CoB2SnO6 (R-3)

The starting structure is a calculated one, made by putting other elements into a structure from the Materials Project or the Crystallography Open Database and relaxing it with the learned potential PET-OMat.

Method
VASP relaxed the cell in r2SCAN, with PBE PAW potentials (B, O, Co, Sn_d), a 520 eV cutoff, Gaussian smearing of 0.1 eV. That geometry also served for the hybrid HSE06 (VASP).

Computing times, on virtual CPUs of a shared Intel Xeon server
Method | k-points | One run
r2SCAN (VASP) | 8×8×8 | not given
r2SCAN (GPAW) | 8×8×8 | 13 min on 8 CPUs
HSE06 (VASP) | 5×5×5 | not given
RPA@r2SCAN (VASP) | n/a | not given
PBEsol+DMFT (w2dynamics) | 10×10×10 | not given
One run is the wall time to compute the 10-atom cell from scratch, at fixed geometry with those k-points, plus any analysis of its bands, orbitals and charges, which differs between methods. The RPA's time for a cell covers about twenty starts of its program, on the primitive cell and several k-meshes, which count as one run. DMFT's k-points and times are for primitive cells, which can have fewer atoms, and one run covers its bands and all the iterations of its loop.

Bulk CoB2SnO6 was computed with parallel spins. At its relaxed geometry under PBEsol, one antiparallel start ends within 15 meV per magnetic atom, so the true order is left open.

Properties
Property | r2SCAN | HSE06
Band gap (eV) | 1.86 | 4.46
Formation energy (eV/atom) | −2.135 | n/a
Spin moment per atom (μB) | 0.30 | 0.30
Volume per atom (Å³) | 9.62 | n/a

In r2SCAN the valence edge is mainly Co d; the conduction edge is mainly Co d. PBEsol in the program VASP disagrees on the band gap, giving 0.44 eV. The Bethe-Salpeter method HSE06+BSE in the program VASP has no result, as its attraction between an electron and a hole came out nearly as large as the gap, or larger. Dynamical mean-field theory (PBEsol+DMFT in w2dynamics; U = 8.1 eV and J = 0.88 eV on Co d; a static U of 8 eV on O p) describes the paramagnet at 600 K. Such results depend on U and J. The paramagnet is an insulator, but the Monte Carlo doesn't settle the size of its gap. It has unscreened d moments of up to 2.9 μB.

Experiment
The measured lattice constant a is 4.72254 Å at 300 K (Zhao et al., 2026), while r2SCAN gives 4.732 Å. The measured lattice constant c is 14.9108 Å at 300 K (Zhao et al., 2026), while r2SCAN gives 14.876 Å. The measured volume per atom is 9.6 Å³ at 300 K (Zhao et al., 2026), while r2SCAN gives 9.62 Å³. The measured saturation moment per atom is 0.213 μB at 2 K (Zhao et al., 2026; it includes the orbital moment), while r2SCAN gives 0.30 μB.

Stability
At 0 K, the machine-learned potential PET-OMat-S finds no imaginary vibration in a supercell of 80 atoms. The RPA's numerical error is about 5 meV per atom in a crystal with a clear gap and 15 in one without (40 in a magnetic metal), or at times three times that, so it doesn't resolve smaller differences. Its formation energies count from magnetic elements whose own energies can be 0.1 to 0.2 eV per atom off. In RPA@r2SCAN (VASP), at the r2SCAN geometry, this crystal's formation energy from the elements is −2.147 eV/atom.

Structure
The crystal is trigonal (R-3). Its primitive cell in extended XYZ format, in Å:
10
Lattice="2.3661 1.3661 4.9585 -2.3661 1.3661 4.9585 0 -2.7322 4.9585" pbc="T T T"
B 0 0 11.174
B 0 0 3.702
O -0.988 -1.352 6.218
O 0.988 1.352 8.658
O -0.677 1.531 6.218
O 0.677 -1.531 8.658
O 1.664 -0.179 6.218
O -1.664 0.179 8.658
Co 0 0 0
Sn 0 0 7.438